WTi2C2Si (P63/mmc)

The starting structure is that of Ti3C2Si (P6_3/mmc), with 1/3 of the Ti replaced by W in one ordered arrangement.

We optimised the atoms and lattice with plane-wave PBEsol in our DFT code, keeping the symmetry. For comparison we relaxed it with the hybrid HSE06 (our DFT code).

Computing times, on virtual CPUs of a shared Intel Xeon server
Method | k-points | One run
PBEsol (our DFT code) | 13×13×2 | 40 s on 1 CPU
r2SCAN (our DFT code) | 13×13×2 | 57 s on 1 CPU
SCAN+rVV10 (VASP) | 13×13×2 | not given
HSE06 (our DFT code) | 12×12×2 | 63 s on 6 CPUs
PBEsol+DMFT (w2dynamics) | 14×14×2 | not given
One run is the wall time to compute the 12-atom cell from scratch, at fixed geometry with those k-points, plus any analysis of its bands, orbitals and charges, which differs between methods. DMFT's k-points and times are for primitive cells, which can have fewer atoms, and one run covers its bands and all the iterations of its loop.

The formation energy's elemental references include diamond-cubic C. The resistivity is only the part that phonons cause in a perfect, ordered crystal, by the Boltzmann equation with harmonic phonons and no thermal expansion. In tests, half of 74 compounds measured 1.1 to 2 times r2SCAN's value, or 1.2 to 2.1 times PBEsol's, in part from their defects. A quarter measured more, carbides often several times as much, and a few about a third less than was computed. Spin-orbit coupling is left out, and can matter with W: in tests with Ta, W, Re, Ir and Pt, leaving it out put the resistivity 4 to 36% low. The mean over directions is the inverse of the mean conductivity, and is near a polycrystal's value. HSE06 tends to make a metal's bands too wide and its moments too large, so a GGA is often nearer to measurement.

Formation energy (eV/atom): PBEsol gives −0.653, HSE06 gives −0.635
Volume per atom (Å³): PBEsol gives 11.76, HSE06 gives 11.80
Resistivity from phonons at 300 K (mean over directions), in μΩ cm: PBEsol gives 24.8
Bulk modulus (GPa): PBEsol gives 222, HSE06 gives 230

It has no band gap in PBEsol. It has none in HSE06 either. Dynamical mean-field theory (PBEsol+DMFT in w2dynamics; U = 3.7 eV and J = 0.57 eV on Ti d) describes the paramagnet at 600 K. Such results depend on U and J. The paramagnet is a Fermi liquid. It has a mass enhancement of 1.1 and no large unscreened d moment.

At 0 K, PBEsol finds no imaginary vibration in a supercell of 600 atoms, though the machine-learned potential PET-OMat-S finds it unstable, with imaginary vibration in a supercell of 48 atoms (down to 26i cm⁻¹).

{"space_group": "P63/mmc (No. 194)", "abc_angstrom": [3.055, 3.055, 17.461], "angles": [90, 90, 120], "sites": [["C", "4f", 0.3333, 0.6667, 0.0727], ["Si", "2b", 0, 0, 0.25], ["Ti", "4f", 0.6667, 0.3333, 0.1363], ["W", "2a", 0, 0, 0]]}